Crystal record: TaTi3Zn2Si2 (Fmm2)

TaTi3Zn2Si2 was modelled from Ti2ZnSi (Pmmm; itself made from TiGa by substitution) by replacing 25% of the Ti by Ta in an ordered pattern.

Method
PBEsol: plane-wave DFT (GPAW), gave the structure
MACE-MPA-0: machine-learned potential, relaxed for itself

Computing times, on virtual CPUs of a shared server
Method | k-points | One run
PBEsol (GPAW) | 9×9×9 | 2.1 min on 8 CPUs
MACE-MPA-0 | n/a | under 1 s on 1 CPU
One run is the wall time to compute the 8-atom cell from scratch, at fixed geometry with those k-points, plus any analysis of its bands, orbitals and charges, which differs between methods.

The density of states is a broadened average over interpolated bands, and can be 20% or more from the value at the Fermi level itself.

Structure
The crystal is orthorhombic, Fmm2 (No. 42), with a = 5.502 Å, b = 7.731 Å, c = 10.989 Å. Its sites are Si 8b (1/4, 1/4, 0.2494); Ta 4a (0, 0, 0.8726); Ti 4a (0, 0, 0.3732), 4a (0, 0, 0.6252), 4a (0, 0, 0.1265); Zn 8b (1/4, 1/4, 0.0019).

Properties
Formation energy (eV/atom): PBEsol gives −0.389, MACE-MPA-0 gives −0.366
Volume per atom (Å³): PBEsol gives 14.61, MACE-MPA-0 gives 14.97
Bulk modulus (GPa): MACE-MPA-0 gives 154
Density of states within 0.4 eV of E_F (states/eV per atom): PBEsol gives 0.66

It has no band gap in PBEsol, and the states at the Fermi level are mainly Ti d.

Stability
At 0 K, MACE-MPA-0 finds it unstable, with imaginary vibration in a supercell of 64 atoms (down to 31i cm⁻¹). Its PBEsol energy of mixing from Ti2ZnSi and Ta2ZnSi in the Pmmm structure is −11 meV/atom.